Hf3TiC3N (Amm2)

This crystal was derived from Hf3ZrC3N (Amm2; itself made from HfC by substitution) by replacing Zr by Ti.

We optimised the atoms and lattice with plane-wave r2SCAN in VASP, keeping the symmetry. We then ran RPA@r2SCAN (VASP) on the result. For comparison we relaxed it with PBEsol (Quantum ESPRESSO) and the machine-learned potential PET-MAD-S 1.6.

Computing times, on virtual CPUs of a shared Intel Xeon server
Method | k-points | One run
r2SCAN (VASP) | 12×8×8 | not given
r2SCAN (GPAW) | 12×8×8 | 8.2 min on 8 CPUs
PBEsol (Quantum ESPRESSO) | 12×8×8 | not given
RPA@r2SCAN (VASP) | n/a | not given
PET-MAD-S 1.6 | n/a | under 1 s on 1 CPU
One run is the wall time to compute the 8-atom cell from scratch, at fixed geometry with those k-points, plus any analysis of its bands, orbitals and charges, which differs between methods. The RPA's time for a cell covers about twenty starts of its program, on the primitive cell and several k-meshes, which count as one run.

The formation energy's elemental references include diamond-cubic C. The RPA's numerical error is about 5 meV per atom in a crystal with a clear gap and 15 in one without, or at times three times that, so it doesn't resolve smaller differences. The density of states is a broadened average over interpolated bands, and can be 20% or more from the value at the Fermi level itself.

Method | Formation energy (eV/atom) | Volume per atom (Å³) | Bulk modulus (GPa) | Density of states at E_F (states/eV per atom)
r2SCAN | −1.387 | 11.69 | n/a | 0.17
PBEsol | −1.251 | 11.51 | n/a | 0.20
RPA@r2SCAN | −1.240 | n/a | n/a | n/a
PET-MAD-S 1.6 | −1.357 | 11.74 | 224 | n/a

It has no band gap in r2SCAN, and the states at the Fermi level are mainly Hf d and Ti d.

At 0 K, PET-MAD-S 1.6 finds no imaginary vibration in a supercell of 16 atoms.

data_Hf3TiC3N
_symmetry_space_group_name_H-M 'Amm2'
_symmetry_Int_Tables_number 38
_cell_length_a 3.206
_cell_length_b 6.403
_cell_length_c 9.113
_cell_angle_alpha 90
_cell_angle_beta 90
_cell_angle_gamma 90
loop_
_atom_site_label
_atom_site_fract_x
_atom_site_fract_y
_atom_site_fract_z
C1 0.5 0.2573 0.0003
C2 0 0 0.7467
N1 0 0 0.2505
Ti1 0 0 0.5045
Hf1 0 0 0.998
Hf2 0.5 0.2495 0.2499